Relaxed structures: Mg

Hydrostatic pressure was applied to Mg. The atoms and the lattice relaxed at each pressure.

Mg (P63/mmc), at 1.5 GPa, relaxed in r2SCAN (VASP):
{"group": "P6_3/mmc", "cell": {"a": 3.138, "c": 5.081}, "sites": [["Mg", "2c", "1/3", "2/3", 0.25]]}

Mg (P63/mmc), at 1.5 GPa, relaxed in PW91 (GPAW):
{"group": "P6_3/mmc", "cell": {"a": 3.155, "c": 5.113}, "sites": [["Mg", "2c", "1/3", "2/3", 0.25]]}

Mg (P63/mmc), at 1.5 GPa, relaxed in revTPSS (VASP):
{"group": "P6_3/mmc", "cell": {"a": 3.144, "c": 5.1}, "sites": [["Mg", "2c", "1/3", "2/3", 0.25]]}

Mg (P63/mmc), at 3 GPa, relaxed in r2SCAN (VASP):
{"group": "P6_3/mmc", "cell": {"a": 3.106, "c": 5.028}, "sites": [["Mg", "2c", "1/3", "2/3", 0.25]]}

Mg (P63/mmc), at 3 GPa, relaxed in PW91 (GPAW):
{"group": "P6_3/mmc", "cell": {"a": 3.12, "c": 5.055}, "sites": [["Mg", "2c", "1/3", "2/3", 0.25]]}

Mg (P63/mmc), at 3 GPa, relaxed in revTPSS (VASP):
{"group": "P6_3/mmc", "cell": {"a": 3.111, "c": 5.043}, "sites": [["Mg", "2c", "1/3", "2/3", 0.25]]}

Mg (P63/mmc), at 3 GPa, relaxed in PBE (SIESTA):
{"group": "P6_3/mmc", "cell": {"a": 3.114, "c": 5.054}, "sites": [["Mg", "2c", "1/3", "2/3", 0.25]]}

Mg (P63/mmc), at 6 GPa, relaxed in r2SCAN (VASP):
{"group": "P6_3/mmc", "cell": {"a": 3.052, "c": 4.94}, "sites": [["Mg", "2c", "1/3", "2/3", 0.25]]}

Mg (P63/mmc), at 6 GPa, relaxed in PW91 (GPAW):
{"group": "P6_3/mmc", "cell": {"a": 3.061, "c": 4.959}, "sites": [["Mg", "2c", "1/3", "2/3", 0.25]]}

Mg (P63/mmc), at 6 GPa, relaxed in revTPSS (VASP):
{"group": "P6_3/mmc", "cell": {"a": 3.055, "c": 4.949}, "sites": [["Mg", "2c", "1/3", "2/3", 0.25]]}
